Relaxed structures: Ga3O4

In Ga3O4, every Ga atom was replaced by Fe or In. Each began in the structure of Ga3O4, and the atoms and the lattice relaxed within its symmetry.

Fe3O4 (Fd-3m), held on the lattice of Ga3O4, spin-polarized, relaxed in PBE:
{"group": "Fd-3m", "origin": 2, "cell": {"a": 8.612}, "sites": [["Fe", "8a", 0.125, 0.125, 0.125], ["Fe", "16d", 0, 0, 0.5], ["O", "32e", 0.0064, 0.0064, 0.7436]]}
